Crystal record: Sr4SnS5 (I4/mmm)

Sr4SnS5 was derived from Sr4PbS5 (I4/mmm) by replacing Pb by Sn.

The geometry is from r2SCAN (our DFT code, 500 eV cutoff) under symmetry constraints. Single-point runs followed with the hybrid HSE06 (VASP). Values from PBEsol (our DFT code) follow a separate relaxation.

Computing times, on virtual CPUs of a shared Intel Xeon server
Method | k-points | One run
r2SCAN (our DFT code) | 6×6×6 | 3.1 min on 1 CPU
PBEsol (our DFT code) | 6×6×6 | 1.9 min on 1 CPU
r2SCAN+SOC (our DFT code) | 6×6×6 | 2.6 min on 2 CPUs
DD-RSH-CAM (our DFT code) | 4×4×4 | 3.5 min on 2 CPUs
HSE06 (VASP) | 4×4×4 | not given
One run is the wall time to compute the 10-atom cell from scratch, at fixed geometry with those k-points, plus any analysis of its bands, orbitals and charges, which differs between methods. One run of DD-RSH-CAM (our DFT code) leaves out the run for its permittivity.

A machine-learned potential finds that this structure, once disturbed, distorts and gains at least 7 meV per atom. The formation energy's elemental references include the S8 molecule.

Band gap (eV): r2SCAN gives 0.92, HSE06 gives 1.21, PBEsol gives 0.63
Formation energy (eV/atom): r2SCAN gives −2.067, PBEsol gives −1.857
Volume per atom (Å³): r2SCAN gives 27.07, PBEsol gives 26.10
Bulk modulus (GPa): PBEsol gives 55
Harmonic-mean electron mass (m_e): r2SCAN gives 0.189, PBEsol gives 0.159
Harmonic-mean hole mass (m_e): r2SCAN gives 0.17, PBEsol gives 0.14

In r2SCAN the gap is direct; the valence edge is mainly S p and Sn s; the conduction edge is mainly Sn p.

At 0 K, r2SCAN finds it unstable, with imaginary vibration at the zone centre (down to 127i cm⁻¹).

{"space_group": "I4/mmm (No. 139)", "abc_angstrom": [4.244, 4.244, 30.053], "angles": [90, 90, 90], "sites": [["S", "2b", 0, 0, 0.5], ["S", "4e", 0, 0, 0.0987], ["S", "4e", 0, 0, 0.3004], ["Sr", "4e", 0, 0, 0.1997], ["Sr", "4e", 0, 0, 0.4017], ["Sn", "2a", 0, 0, 0]]}

Sr has 6 S at 2.96 to 3.04 Å; Sn has 6 S at 2.97 to 3.00 Å.